Relaxed structures: C6H16Al2Cl4N2

In C6H16Al2Cl4N2, every Al atom was replaced by B or Ga. Each began in the structure of C6H16Al2Cl4N2, and the atoms and the lattice relaxed within its symmetry.

C6H16B2Cl4N2 (P-1), relaxed in HSE06+D3 (VASP):
{"group": "P-1", "cell": {"a": 6.42, "b": 6.931, "c": 7.883, "alpha": 89.17, "beta": 66.68, "gamma": 69.78}, "sites": [["B", "2i", 0.4449, 0.8852, 0.0891], ["C", "2i", 0.0486, 0.7229, 0.6143], ["C", "2i", 0.1211, 0.2713, 0.1857], ["C", "2i", 0.4697, 0.1911, 0.2601], ["Cl", "2i", 0.1831, 0.8139, 0.1256], ["Cl", "2i", 0.3973, 0.2678, 0.7768], ["H", "2i", 0.0059, 0.6591, 0.5124], ["H", "2i", 0.052, 0.8756, 0.5831], ["H", "2i", 0.0561, 0.2236, 0.0918], ["H", "2i", 0.1238, 0.4256, 0.1599], ["H", "2i", 0.2331, 0.6233, 0.5932], ["H", "2i", 0.3373, 0.8973, 0.7831], ["H", "2i", 0.3708, 0.1613, 0.3991], ["H", "2i", 0.4394, 0.356, 0.2613], ["N", "2i", 0.3821, 0.13, 0.1289]]}

C6H16B2Cl4N2 (P-1), relaxed in rVV10 (our DFT code):
{"group": "P-1", "cell": {"a": 6.32, "b": 6.871, "c": 7.745, "alpha": 89.62, "beta": 68.47, "gamma": 69.91}, "sites": [["B", "2i", 0.4466, 0.8819, 0.0901], ["C", "2i", 0.0421, 0.7236, 0.607], ["C", "2i", 0.1207, 0.2758, 0.191], ["C", "2i", 0.4853, 0.1897, 0.2645], ["Cl", "2i", 0.1773, 0.811, 0.1273], ["Cl", "2i", 0.3843, 0.2784, 0.7752], ["H", "2i", 0.0096, 0.3354, 0.4963], ["H", "2i", 0.0455, 0.8792, 0.5793], ["H", "2i", 0.0497, 0.2301, 0.0953], ["H", "2i", 0.1244, 0.4323, 0.1671], ["H", "2i", 0.2298, 0.6202, 0.5828], ["H", "2i", 0.3198, 0.9015, 0.7804], ["H", "2i", 0.3901, 0.1585, 0.4049], ["H", "2i", 0.4563, 0.3566, 0.2655], ["N", "2i", 0.387, 0.1302, 0.1313]]}

C6H16B2Cl4N2 (P-1), relaxed in r2SCAN+D3(BJ) (our DFT code):
{"group": "P-1", "cell": {"a": 6.338, "b": 6.911, "c": 7.821, "alpha": 89.62, "beta": 67.48, "gamma": 69.36}, "sites": [["B", "2i", 0.4473, 0.884, 0.0886], ["C", "2i", 0.0495, 0.7223, 0.6087], ["C", "2i", 0.1162, 0.274, 0.1904], ["C", "2i", 0.4751, 0.1912, 0.2625], ["Cl", "2i", 0.1812, 0.8135, 0.1259], ["Cl", "2i", 0.3852, 0.2725, 0.7794], ["H", "2i", 0.0043, 0.658, 0.507], ["H", "2i", 0.0476, 0.8768, 0.5795], ["H", "2i", 0.0485, 0.2266, 0.0963], ["H", "2i", 0.1176, 0.429, 0.1659], ["H", "2i", 0.2381, 0.6234, 0.5855], ["H", "2i", 0.3291, 0.8981, 0.7829], ["H", "2i", 0.3787, 0.16, 0.4012], ["H", "2i", 0.442, 0.357, 0.2647], ["N", "2i", 0.3828, 0.1303, 0.1306]]}

C6H16Ga2Cl4N2 (P-1), relaxed in HSE06+D3 (VASP):
{"group": "P-1", "cell": {"a": 6.762, "b": 7.361, "c": 8.117, "alpha": 91.34, "beta": 112.09, "gamma": 109.92}, "sites": [["C", "2i", 0.0302, 0.2716, 0.3998], ["C", "2i", 0.1306, 0.7194, 0.7865], ["C", "2i", 0.4715, 0.8162, 0.718], ["Cl", "2i", 0.1306, 0.1977, 0.8759], ["Cl", "2i", 0.3872, 0.6832, 0.2421], ["Ga", "2i", 0.4299, 0.138, 0.9002], ["H", "2i", 0.0118, 0.6817, 0.4935], ["H", "2i", 0.0304, 0.1241, 0.4106], ["H", "2i", 0.0697, 0.7528, 0.886], ["H", "2i", 0.1286, 0.5706, 0.7933], ["H", "2i", 0.2057, 0.3686, 0.4261], ["H", "2i", 0.3459, 0.0924, 0.2316], ["H", "2i", 0.3851, 0.847, 0.5849], ["H", "2i", 0.4531, 0.6626, 0.7049], ["N", "2i", 0.3739, 0.8561, 0.8435]]}

C6H16Ga2Cl4N2 (P-1), relaxed in rVV10 (our DFT code):
{"group": "P-1", "cell": {"a": 6.671, "b": 7.265, "c": 8.067, "alpha": 91.53, "beta": 111.7, "gamma": 109.58}, "sites": [["C", "2i", 0.0362, 0.2723, 0.4052], ["C", "2i", 0.1257, 0.7138, 0.7816], ["C", "2i", 0.4763, 0.8159, 0.7118], ["Cl", "2i", 0.1162, 0.2004, 0.8756], ["Cl", "2i", 0.3835, 0.6706, 0.244], ["Ga", "2i", 0.4268, 0.1427, 0.8994], ["H", "2i", 0.0084, 0.6839, 0.486], ["H", "2i", 0.0361, 0.1213, 0.412], ["H", "2i", 0.0643, 0.7458, 0.8839], ["H", "2i", 0.1255, 0.5625, 0.7857], ["H", "2i", 0.2147, 0.3712, 0.4331], ["H", "2i", 0.3389, 0.0898, 0.2364], ["H", "2i", 0.3881, 0.848, 0.5779], ["H", "2i", 0.4596, 0.6598, 0.6982], ["N", "2i", 0.3741, 0.8539, 0.8397]]}

C6H16Ga2Cl4N2 (P-1), relaxed in r2SCAN+D3(BJ) (our DFT code):
{"group": "P-1", "cell": {"a": 6.71, "b": 7.307, "c": 8.059, "alpha": 91.41, "beta": 111.96, "gamma": 110.15}, "sites": [["C", "2i", 0.0336, 0.2736, 0.4034], ["C", "2i", 0.1271, 0.7165, 0.7843], ["C", "2i", 0.4723, 0.8165, 0.7143], ["Cl", "2i", 0.1275, 0.1972, 0.8767], ["Cl", "2i", 0.3819, 0.6784, 0.2403], ["Ga", "2i", 0.4299, 0.1391, 0.9005], ["H", "2i", 0.0093, 0.6792, 0.4895], ["H", "2i", 0.0313, 0.1242, 0.4131], ["H", "2i", 0.0665, 0.7505, 0.8849], ["H", "2i", 0.1257, 0.5668, 0.7908], ["H", "2i", 0.2112, 0.3707, 0.4303], ["H", "2i", 0.3433, 0.0912, 0.2339], ["H", "2i", 0.3855, 0.8491, 0.5814], ["H", "2i", 0.4521, 0.6614, 0.6999], ["N", "2i", 0.3738, 0.8557, 0.8419]]}

C6H16Ga2Cl4N2 (P-1), held on the lattice of C6H16Al2Cl4N2, relaxed in HSE06+D3 (VASP):
{"group": "P-1", "cell": {"a": 6.747, "b": 7.323, "c": 8.082, "alpha": 91.25, "beta": 111.98, "gamma": 109.99}, "sites": [["C", "2i", 0.0323, 0.2702, 0.3993], ["C", "2i", 0.1286, 0.7198, 0.7873], ["C", "2i", 0.4693, 0.8138, 0.7168], ["Cl", "2i", 0.1324, 0.2007, 0.8768], ["Cl", "2i", 0.3854, 0.6815, 0.2433], ["Ga", "2i", 0.4309, 0.1391, 0.9], ["H", "2i", 0.0084, 0.6817, 0.4932], ["H", "2i", 0.0304, 0.1213, 0.41], ["H", "2i", 0.069, 0.7547, 0.8877], ["H", "2i", 0.1249, 0.5698, 0.7942], ["H", "2i", 0.2084, 0.3662, 0.4247], ["H", "2i", 0.3477, 0.095, 0.2337], ["H", "2i", 0.3825, 0.8444, 0.5831], ["H", "2i", 0.4498, 0.6591, 0.7044], ["N", "2i", 0.3728, 0.8556, 0.8432]]}

C6H16Ga2Cl4N2 (P-1), held on the lattice of C6H16Al2Cl4N2, relaxed in rVV10 (our DFT code):
{"group": "P-1", "cell": {"a": 6.652, "b": 7.216, "c": 8.019, "alpha": 91.43, "beta": 111.5, "gamma": 109.7}, "sites": [["C", "2i", 0.0366, 0.2679, 0.4078], ["C", "2i", 0.1243, 0.7153, 0.7789], ["C", "2i", 0.4766, 0.8178, 0.7088], ["Cl", "2i", 0.1194, 0.2047, 0.8786], ["Cl", "2i", 0.3775, 0.6634, 0.2406], ["Ga", "2i", 0.4294, 0.1458, 0.901], ["H", "2i", 0.0085, 0.6898, 0.4823], ["H", "2i", 0.0355, 0.1154, 0.4127], ["H", "2i", 0.0629, 0.7466, 0.8822], ["H", "2i", 0.1224, 0.5624, 0.7814], ["H", "2i", 0.2159, 0.3676, 0.4365], ["H", "2i", 0.338, 0.0875, 0.239], ["H", "2i", 0.3888, 0.8513, 0.5747], ["H", "2i", 0.4591, 0.6606, 0.6943], ["N", "2i", 0.3739, 0.8552, 0.8377]]}

C6H16Ga2Cl4N2 (P-1), held on the lattice of C6H16Al2Cl4N2, relaxed in r2SCAN+D3(BJ) (our DFT code):
{"group": "P-1", "cell": {"a": 6.695, "b": 7.267, "c": 8.034, "alpha": 91.19, "beta": 111.87, "gamma": 110.28}, "sites": [["C", "2i", 0.0359, 0.2722, 0.4029], ["C", "2i", 0.1237, 0.718, 0.7858], ["C", "2i", 0.4682, 0.8131, 0.7133], ["Cl", "2i", 0.13, 0.2006, 0.8768], ["Cl", "2i", 0.3783, 0.6771, 0.2416], ["Ga", "2i", 0.4321, 0.1408, 0.9003], ["H", "2i", 0.0033, 0.674, 0.4903], ["H", "2i", 0.0271, 0.1208, 0.4154], ["H", "2i", 0.0641, 0.7556, 0.8861], ["H", "2i", 0.1191, 0.5668, 0.7943], ["H", "2i", 0.2151, 0.3643, 0.4278], ["H", "2i", 0.3464, 0.0965, 0.2357], ["H", "2i", 0.3821, 0.8469, 0.5803], ["H", "2i", 0.4444, 0.6563, 0.6987], ["N", "2i", 0.3719, 0.8551, 0.842]]}
